Relaxed structures: K2WO4

One point defect at a time was put into K2WO4: O vacancy (site 1 of 3); K vacancy (site 2 of 2); W vacancy. The perfect cell has 28 atoms. Its lattice was held, and the atoms relaxed.

K2WO4 (C2/m), relaxed in r2SCAN:
{"group": "C2/m", "cell": {"a": 12.377, "b": 6.089, "c": 7.534, "beta": 115.76}, "sites": [["K", "4i", 0.0084, 0.5, 0.2338], ["K", "4i", 0.1554, 0, 0.7475], ["O", "4i", 0.0874, 0, 0.3607], ["O", "4i", 0.1675, 0.5, 0.616], ["O", "8j", 0.1422, 0.2383, 0.0748], ["W", "4i", 0.1755, 0, 0.226]]}

A neutral O vacancy (site 1 of 3) in K2WO4 (C2/m), 28-atom cell, relaxed in r2SCAN:
27
Lattice="-3.0444 -6.1887 0.0147 3.0444 -2.8981 6.792 -6.0888 3.2906 6.7773" pbc="T T T"
W -0.058 -1.371 1.492
K -2.981 -3.418 1.675
O -3.128 -6.027 2.416
O -0.114 -2.804 2.553
O -0.367 -6.163 4.228
O -3.015 -2.951 4.343
O -2.983 -0.001 4.284
K -2.99 -5.607 5.011
K 0.025 -3.611 5.129
K -5.961 -3.526 5.243
W -2.931 -1.458 5.31
O -7.676 -1.347 6.239
O -1.415 -1.417 6.251
O -4.34 -1.4 6.397
O -1.661 -4.507 7.246
O 1.537 -4.332 7.257
O -4.671 1.806 7.276
O -4.549 -4.422 7.415
W -3.042 -4.397 8.362
K -6.14 -2.239 8.385
K -0.081 -2.305 8.478
K -3.107 -0.142 8.563
O -2.89 -2.866 9.272
O -2.987 -5.853 9.395
O -3.371 0.228 11.188
W -5.912 -4.365 11.806
K -2.896 -2.37 11.888

A neutral O vacancy (site 1 of 3) in K2WO4 (C2/m), 28-atom cell, relaxed in PBEsol:
27
Lattice="-3.0503 -6.1609 0.0004 3.0503 -2.8695 6.7604 -6.1005 3.2914 6.76" pbc="T T T"
W -0.076 -1.352 1.478
K -3.03 -3.386 1.646
O -3.102 -5.983 2.399
O -0.102 -2.791 2.536
O -0.351 -6.114 4.204
O -3.013 -2.937 4.306
O -2.991 0.015 4.267
K -2.962 -5.587 4.976
K 0.045 -3.575 5.1
K -5.938 -3.504 5.217
W -2.915 -1.45 5.286
O -1.379 -1.406 6.2
O -7.633 -1.325 6.182
O -4.315 -1.401 6.392
O -1.718 -4.471 7.18
O -4.721 1.819 7.21
O 1.488 -4.271 7.254
O -4.61 -4.387 7.431
W -3.071 -4.359 8.335
K -6.184 -2.22 8.349
K -0.13 -2.274 8.453
K -3.173 -0.104 8.537
O -2.878 -2.826 9.24
O -2.971 -5.817 9.365
O -3.373 0.254 11.157
W -5.89 -4.317 11.746
K -2.858 -2.342 11.83

A neutral K vacancy (site 2 of 2) in K2WO4 (C2/m), 28-atom cell, spin-polarized, relaxed in r2SCAN:
27
Lattice="-3.0444 -6.1887 0.0147 3.0444 -2.8981 6.792 -6.0888 3.2906 6.7773" pbc="T T T"
W -0.024 -1.396 1.538
K -3.035 -3.444 1.725
O -2.938 -6.073 2.482
O -0.118 -2.828 2.606
O -3.141 -0.024 4.187
O -3.011 -2.976 4.292
K -2.989 -5.627 5.064
K -6.129 -3.584 5.219
K 0.05 -3.513 5.204
W -3.047 -1.462 5.238
O -4.512 -1.502 6.246
O -1.532 -1.382 6.164
O -1.431 -7.546 6.346
O -7.649 -1.366 6.342
O -4.473 -4.519 7.231
O -4.737 1.762 7.196
O -1.593 -4.378 7.294
O 1.523 -4.288 7.368
W -3.051 -4.437 8.313
K -5.896 -2.191 8.446
K -0.254 -2.16 8.385
O -3.144 -2.962 9.283
O -2.903 -5.877 9.362
O -6.056 -2.894 11.046
O -3.022 0.324 11.191
K -3.028 -2.326 11.815
W -6.059 -4.338 12.101

A neutral K vacancy (site 2 of 2) in K2WO4 (C2/m), 28-atom cell, spin-polarized, relaxed in PBEsol:
27
Lattice="-3.0503 -6.1609 0.0004 3.0503 -2.8695 6.7604 -6.1005 3.2914 6.76" pbc="T T T"
W -0.025 -1.375 1.533
K -3.038 -3.416 1.706
O -2.904 -6.03 2.471
O -0.113 -2.813 2.597
O -3.151 -0.012 4.158
O -3.03 -2.968 4.25
K -3.003 -5.599 5.039
K -6.139 -3.561 5.203
K 0.058 -3.481 5.181
W -3.056 -1.458 5.203
O -1.532 -1.384 6.125
O -4.52 -1.493 6.216
O -1.431 -7.485 6.309
O -7.657 -1.335 6.324
O -4.772 1.764 7.147
O -4.481 -4.485 7.187
O -1.597 -4.344 7.251
O 1.503 -4.216 7.361
W -3.064 -4.402 8.27
K -5.872 -2.136 8.417
K -0.294 -2.122 8.353
O -3.156 -2.924 9.247
O -2.924 -5.846 9.319
O -6.055 -2.85 10.984
O -3.023 0.338 11.161
K -3.018 -2.304 11.766
W -6.063 -4.289 12.051

A neutral W vacancy in K2WO4 (C2/m), 28-atom cell, spin-polarized, relaxed in r2SCAN:
27
Lattice="-3.0444 -6.1887 0.0147 3.0444 -2.8981 6.792 -6.0888 3.2906 6.7773" pbc="T T T"
K -2.968 -3.522 1.348
W 0.071 -1.493 1.523
O -3.005 -6.174 2.492
O 0.028 -2.983 2.512
O -3.133 -0.028 4.201
O -2.98 -2.96 4.266
O -0.011 -6.105 4.883
K -2.839 -5.63 5.086
K -6.091 -3.601 5.249
K 0.125 -3.352 5.207
W -3.041 -1.474 5.241
O -1.134 -7.558 5.962
O -4.494 -1.488 6.283
O -1.57 -1.362 6.253
O 1.696 -4.426 7.241
O -4.449 -4.471 7.302
O -4.529 1.752 7.333
O -1.557 -4.34 7.442
W -3.059 -4.355 8.396
K 0.088 -2.287 8.423
K -3.013 -0.191 8.532
K -6.038 -2.509 8.847
O -3.215 -2.843 9.346
O -3.084 -5.822 9.414
O -6.407 -4.727 10.872
K -3.275 -2.685 11.968
O -5.182 -4.526 12.54

A neutral W vacancy in K2WO4 (C2/m), 28-atom cell, spin-polarized, relaxed in PBEsol:
27
Lattice="-3.0503 -6.1609 0.0004 3.0503 -2.8695 6.7604 -6.1005 3.2914 6.76" pbc="T T T"
K -2.963 -3.506 1.297
W 0.082 -1.487 1.519
O -3.038 -6.143 2.481
O 0.043 -2.983 2.503
O -2.981 -2.932 4.221
O -3.117 0.005 4.187
O -0.024 -6.048 4.854
K -2.853 -5.58 5.052
K -6.102 -3.575 5.234
K 0.142 -3.301 5.177
W -3.043 -1.454 5.214
O -1.147 -7.486 5.901
O -4.51 -1.466 6.242
O -1.576 -1.358 6.238
O -4.441 -4.439 7.245
O 1.725 -4.406 7.182
O -4.51 1.784 7.333
O -1.544 -4.316 7.438
W -3.067 -4.326 8.365
K 0.086 -2.276 8.407
K -3.014 -0.168 8.489
K -6.036 -2.497 8.845
O -3.237 -2.813 9.318
O -3.122 -5.793 9.384
O -6.442 -4.645 10.8
K -3.3 -2.676 11.921
O -5.215 -4.46 12.455
